Relaxed structures: ZnSe

Shear strain was applied to ZnSe between [110] and [001]. The strain is the decrease of the right angle between them, in hundredths of a radian. Only the atoms relaxed in the strained cells.

ZnSe (F-43m), relaxed in vdW-DF3-opt1 (Quantum ESPRESSO):
{"group": "F-43m", "cell": {"a": 5.643}, "sites": [["Se", "4c", 0.25, 0.25, 0.25], ["Zn", "4a", 0, 0, 0]]}

ZnSe (F-43m), +1.8% shear strain between [110] and [001], relaxed in r2SCAN (VASP):
{"group": "Cm", "cell": {"a": 6.879, "b": 4.006, "c": 4.006, "beta": 124.58}, "sites": [["Se", "2a", 0.25, 0, 0.7478], ["Zn", "2a", 0.5, 0.5, 0.0022]]}

ZnSe (F-43m), +1.8% shear strain between [110] and [001], relaxed in PBEsol (Quantum ESPRESSO):
{"group": "Cm", "cell": {"a": 6.835, "b": 3.98, "c": 3.98, "beta": 124.58}, "sites": [["Se", "2a", 0.25, 0.5, 0.2523], ["Zn", "2a", 0, 0, 0.9977]]}

ZnSe (F-43m), +1.8% shear strain between [110] and [001], relaxed in vdW-DF3-opt1 (Quantum ESPRESSO):
{"group": "Cm", "cell": {"a": 6.853, "b": 3.99, "c": 3.99, "beta": 124.58}, "sites": [["Se", "2a", 0.25, 0.5, 0.2523], ["Zn", "2a", 0, 0, 0.9977]]}

ZnSe (F-43m), +3.6% shear strain between [110] and [001], relaxed in r2SCAN (VASP):
{"group": "Cm", "cell": {"a": 6.821, "b": 4.006, "c": 4.006, "beta": 123.88}, "sites": [["Se", "2a", 0.2501, 0, 0.7458], ["Zn", "2a", 0.4999, 0.5, 0.0042]]}

ZnSe (F-43m), +3.6% shear strain between [110] and [001], relaxed in vdW-DF3-opt1 (Quantum ESPRESSO):
{"group": "Cm", "cell": {"a": 6.794, "b": 3.99, "c": 3.991, "beta": 123.88}, "sites": [["Se", "2a", 0.2499, 0.5, 0.2544], ["Zn", "2a", 0.0001, 0, 0.9956]]}

ZnSe (F-43m), +5.4% shear strain between [110] and [001], relaxed in r2SCAN (VASP):
{"group": "Cm", "cell": {"a": 6.762, "b": 4.006, "c": 4.007, "beta": 123.19}, "sites": [["Se", "2a", 0.2503, 0, 0.7438], ["Zn", "2a", 0.4997, 0.5, 0.0062]]}

ZnSe (F-43m), +5.4% shear strain between [110] and [001], relaxed in PBEsol (Quantum ESPRESSO):
{"group": "Cm", "cell": {"a": 6.719, "b": 3.98, "c": 3.982, "beta": 123.19}, "sites": [["Se", "2a", 0.2497, 0.5, 0.2566], ["Zn", "2a", 0.0003, 0, 0.9934]]}

ZnSe (F-43m), +5.4% shear strain between [110] and [001], relaxed in vdW-DF3-opt1 (Quantum ESPRESSO):
{"group": "Cm", "cell": {"a": 6.736, "b": 3.99, "c": 3.992, "beta": 123.19}, "sites": [["Se", "2a", 0.2497, 0.5, 0.2566], ["Zn", "2a", 0.0003, 0, 0.9934]]}
